Relaxed structures: TaRuCoGa

One point defect at a time was put into TaRuCoGa: Ru-on-Co antisite; Co-on-Ga antisite. The perfect cell has 32 atoms. Its lattice was held, and the atoms relaxed.

A neutral Ru-on-Co antisite in TaRuCoGa (F-43m), 32-atom cell, spin-polarized, relaxed in PBEsol:
{"group": "F-43m", "cell": {"a": 12.05}, "sites": [["Co", "4c", 0.25, 0.25, 0.25], ["Co", "24f", 0, 0, 0.2501], ["Ga", "16e", 0.1232, 0.1232, 0.8768], ["Ga", "16e", 0.1254, 0.1254, 0.3746], ["Ru", "4a", 0, 0, 0], ["Ru", "4b", 0, 0, 0.5], ["Ru", "4d", 0.25, 0.25, 0.75], ["Ru", "24g", 0.0004, 0.25, 0.25], ["Ta", "16e", 0.1238, 0.1238, 0.6238], ["Ta", "16e", 0.1252, 0.1252, 0.1252]]}

A neutral Ru-on-Co antisite in TaRuCoGa (F-43m), 32-atom cell, spin-polarized, relaxed in r2SCAN:
{"group": "F-43m", "cell": {"a": 12.121}, "sites": [["Co", "4c", 0.25, 0.25, 0.25], ["Co", "24f", 0, 0, 0.2501], ["Ga", "16e", 0.1233, 0.1233, 0.8767], ["Ga", "16e", 0.1255, 0.1255, 0.3745], ["Ru", "4a", 0, 0, 0], ["Ru", "4b", 0, 0, 0.5], ["Ru", "4d", 0.25, 0.25, 0.75], ["Ru", "24g", 0.0002, 0.25, 0.25], ["Ta", "16e", 0.124, 0.124, 0.624], ["Ta", "16e", 0.1253, 0.1253, 0.1253]]}

A neutral Co-on-Ga antisite in TaRuCoGa (F-43m), 32-atom cell, spin-polarized, relaxed in PBEsol (doubtful):
{"group": "F-43m", "cell": {"a": 12.05}, "sites": [["Co", "4d", 0.25, 0.25, 0.75], ["Co", "16e", 0.1228, 0.1228, 0.6228], ["Co", "16e", 0.1253, 0.1253, 0.1253], ["Ga", "4c", 0.25, 0.25, 0.25], ["Ga", "24f", 0, 0, 0.2506], ["Ru", "16e", 0.1238, 0.1238, 0.8762], ["Ru", "16e", 0.1256, 0.1256, 0.3744], ["Ta", "4a", 0, 0, 0], ["Ta", "4b", 0, 0, 0.5], ["Ta", "24g", 0.005, 0.25, 0.75]]}

A neutral Co-on-Ga antisite in TaRuCoGa (F-43m), 32-atom cell, spin-polarized, relaxed in r2SCAN (doubtful):
{"group": "F-43m", "cell": {"a": 12.121}, "sites": [["Co", "4d", 0.25, 0.25, 0.75], ["Co", "16e", 0.1254, 0.1254, 0.1254], ["Co", "16e", 0.1256, 0.1256, 0.6256], ["Ga", "4c", 0.25, 0.25, 0.25], ["Ga", "24f", 0, 0, 0.2498], ["Ru", "16e", 0.1246, 0.1246, 0.8754], ["Ru", "16e", 0.1248, 0.1248, 0.3752], ["Ta", "4a", 0, 0, 0], ["Ta", "4b", 0, 0, 0.5], ["Ta", "24g", 0.0017, 0.25, 0.75]]}
